TaW2C2 (Immm)

TaW2C2 was modelled from ZrNb2C2 (Immm) by replacing Zr by Ti, then replacing Nb by W, then replacing Ti by Ta.

How was it computed?
Structure relaxed by r2SCAN in our DFT code. Relaxed separately: the hybrid HSE06 (our DFT code), PBEsol (our DFT code) and the hybrid HSE12s+SOC (our DFT code).

Computing times, on virtual CPUs of a shared AMD EPYC server
Method | k-points | One run
r2SCAN (our DFT code) | 14×14×14 | 1.8 min on 1 CPU
r2SCAN (VASP) | 14×14×14 | not given
PBEsol (our DFT code) | 14×14×14 | 79 s on 1 CPU
OFR2 (VASP) | 14×14×14 | not given
r2SCAN+D3(BJ) (our DFT code) | 14×14×14 | 60 s on 1 CPU
HSE06 (our DFT code) | 11×11×11 | 36 s on 8 CPUs
HSE12s+SOC (our DFT code) | 11×11×11 | 1.9 min on 16 CPUs
One run is the wall time to compute the 5-atom cell from scratch, at fixed geometry with those k-points, plus any analysis of its bands, orbitals and charges, which differs between methods.

The formation energy's elemental references include diamond-cubic C. HSE06 tends to make a metal's bands too wide and its moments too large, so a GGA is often nearer to measurement. HSE12s+SOC tends to make a metal's bands too wide and its moments too large, so a GGA is often nearer to measurement. HSE12s is a refit of the screened hybrid HSE06, with more exact exchange of half the range. The density of states is a broadened average over interpolated bands, and can be 20% or more from the value at the Fermi level itself.

What does the calculation predict?
Property | r2SCAN | HSE06 | PBEsol | HSE12s+SOC
Formation energy (eV/atom) | −0.216 | −0.217 | −0.240 | n/a
Volume per atom (Å³) | 12.00 | 11.90 | 11.85 | 11.84
Bulk modulus (GPa) | n/a | n/a | 312 | n/a
Density of states at E_F (states/eV per atom) | 0.31 | 0.23 | 0.33 | 0.24
Shear modulus (GPa) | n/a | n/a | 177 | n/a
Debye temperature from elasticity (K) | n/a | n/a | 482 | n/a
Highest phonon at Γ (cm⁻¹) | 704 | 735 | 717 | n/a

It has no band gap in r2SCAN, and the states at the Fermi level are mainly W d. It has none in HSE06 or HSE12s+SOC either. The machine-learned potential SevenNet-l3i5 disagrees on the shear modulus, giving 87 GPa.

What is known of its stability?
At 0 K, r2SCAN finds no imaginary vibration at the zone centre.

Where are the atoms?
The crystal is orthorhombic (Immm). Its primitive cell in POSCAR format:
TaW2C2
1.0
-3.0217 0 0
0 4.3427 0
1.5109 -2.1714 -4.5737
C Ta W
2 1 2
Direct
0.3295 0.8295 0.659
0.6705 0.1705 0.341
0 0 0
0.6672 0.6672 0.3343
0.3328 0.3328 0.6657